Relaxed structures: HfMo5CN5

Biaxial strain was applied to HfMo5CN5 in the (0001) plane. Positive strain is tensile. The atoms and the rest of the lattice relaxed, so that the only stress is the imposed one.

HfMo5CN5 (P3m1), unstable to distortion according to a learned potential, relaxed in PBE (VASP):
{"group": "P3m1", "cell": {"a": 2.903, "c": 17.178}, "sites": [["C", "1a", 0, 0, 0.4205], ["Hf", "1b", "1/3", "2/3", 0.1661], ["Mo", "1b", "1/3", "2/3", 0.3373], ["Mo", "1b", "1/3", "2/3", 0.5012], ["Mo", "1b", "1/3", "2/3", 0.6671], ["Mo", "1b", "1/3", "2/3", 0.8312], ["Mo", "1b", "1/3", "2/3", 0.9958], ["N", "1a", 0, 0, 0.0776], ["N", "1a", 0, 0, 0.7497], ["N", "1c", "2/3", "1/3", 0.2546], ["N", "1c", "2/3", "1/3", 0.5862], ["N", "1c", "2/3", "1/3", 0.9128]]}

HfMo5CN5 (P3m1), unstable to distortion according to a learned potential, relaxed in r2SCAN+rVV10 (VASP):
{"group": "P3m1", "cell": {"a": 2.89, "c": 17.094}, "sites": [["C", "1a", 0, 0, 0.4202], ["Hf", "1b", "1/3", "2/3", 0.1661], ["Mo", "1b", "1/3", "2/3", 0.337], ["Mo", "1b", "1/3", "2/3", 0.501], ["Mo", "1b", "1/3", "2/3", 0.6671], ["Mo", "1b", "1/3", "2/3", 0.8314], ["Mo", "1b", "1/3", "2/3", 0.9961], ["N", "1a", 0, 0, 0.0785], ["N", "1a", 0, 0, 0.7498], ["N", "1c", "2/3", "1/3", 0.2538], ["N", "1c", "2/3", "1/3", 0.586], ["N", "1c", "2/3", "1/3", 0.9131]]}

HfMo5CN5 (P3m1), -0.75% biaxial strain in the (0001) plane, relaxed in PBE (VASP):
{"group": "P3m1", "cell": {"a": 2.881, "c": 17.246}, "sites": [["C", "1a", 0, 0, 0.4205], ["Hf", "1b", "1/3", "2/3", 0.1661], ["Mo", "1b", "1/3", "2/3", 0.3372], ["Mo", "1b", "1/3", "2/3", 0.5012], ["Mo", "1b", "1/3", "2/3", 0.667], ["Mo", "1b", "1/3", "2/3", 0.8312], ["Mo", "1b", "1/3", "2/3", 0.9959], ["N", "1a", 0, 0, 0.0773], ["N", "1a", 0, 0, 0.7496], ["N", "1c", "2/3", "1/3", 0.2549], ["N", "1c", "2/3", "1/3", 0.5861], ["N", "1c", "2/3", "1/3", 0.9128]]}

HfMo5CN5 (P3m1), -1.5% biaxial strain in the (0001) plane, relaxed in PBE (VASP):
{"group": "P3m1", "cell": {"a": 2.86, "c": 17.314}, "sites": [["C", "1a", 0, 0, 0.4206], ["Hf", "1b", "1/3", "2/3", 0.1662], ["Mo", "1b", "1/3", "2/3", 0.3371], ["Mo", "1b", "1/3", "2/3", 0.5013], ["Mo", "1b", "1/3", "2/3", 0.667], ["Mo", "1b", "1/3", "2/3", 0.8313], ["Mo", "1b", "1/3", "2/3", 0.996], ["N", "1a", 0, 0, 0.0771], ["N", "1a", 0, 0, 0.7495], ["N", "1c", "2/3", "1/3", 0.2552], ["N", "1c", "2/3", "1/3", 0.586], ["N", "1c", "2/3", "1/3", 0.9128]]}

HfMo5CN5 (P3m1), -2.25% biaxial strain in the (0001) plane, relaxed in PBE (VASP):
{"group": "P3m1", "cell": {"a": 2.838, "c": 17.386}, "sites": [["C", "1a", 0, 0, 0.4206], ["Hf", "1b", "1/3", "2/3", 0.1662], ["Mo", "1b", "1/3", "2/3", 0.337], ["Mo", "1b", "1/3", "2/3", 0.5013], ["Mo", "1b", "1/3", "2/3", 0.6669], ["Mo", "1b", "1/3", "2/3", 0.8314], ["Mo", "1b", "1/3", "2/3", 0.9962], ["N", "1a", 0, 0, 0.0769], ["N", "1a", 0, 0, 0.7494], ["N", "1c", "2/3", "1/3", 0.2554], ["N", "1c", "2/3", "1/3", 0.5858], ["N", "1c", "2/3", "1/3", 0.9129]]}

HfMo5CN5 (P3m1), -2.25% biaxial strain in the (0001) plane, relaxed in r2SCAN+rVV10 (VASP):
{"group": "P3m1", "cell": {"a": 2.825, "c": 17.311}, "sites": [["C", "1a", 0, 0, 0.4203], ["Hf", "1b", "1/3", "2/3", 0.1662], ["Mo", "1b", "1/3", "2/3", 0.3367], ["Mo", "1b", "1/3", "2/3", 0.5011], ["Mo", "1b", "1/3", "2/3", 0.6669], ["Mo", "1b", "1/3", "2/3", 0.8315], ["Mo", "1b", "1/3", "2/3", 0.9965], ["N", "1a", 0, 0, 0.0777], ["N", "1a", 0, 0, 0.7495], ["N", "1c", "2/3", "1/3", 0.2548], ["N", "1c", "2/3", "1/3", 0.5856], ["N", "1c", "2/3", "1/3", 0.9132]]}

HfMo5CN5 (P3m1), -2.25% biaxial strain in the (0001) plane, other dimensions held, relaxed in PBE (VASP):
{"group": "P3m1", "cell": {"a": 2.838, "c": 17.178}, "sites": [["C", "1a", 0, 0, 0.4205], ["Hf", "1b", "1/3", "2/3", 0.1661], ["Mo", "1b", "1/3", "2/3", 0.337], ["Mo", "1b", "1/3", "2/3", 0.5014], ["Mo", "1b", "1/3", "2/3", 0.667], ["Mo", "1b", "1/3", "2/3", 0.8314], ["Mo", "1b", "1/3", "2/3", 0.9961], ["N", "1a", 0, 0, 0.0772], ["N", "1a", 0, 0, 0.7495], ["N", "1c", "2/3", "1/3", 0.2551], ["N", "1c", "2/3", "1/3", 0.5858], ["N", "1c", "2/3", "1/3", 0.9129]]}
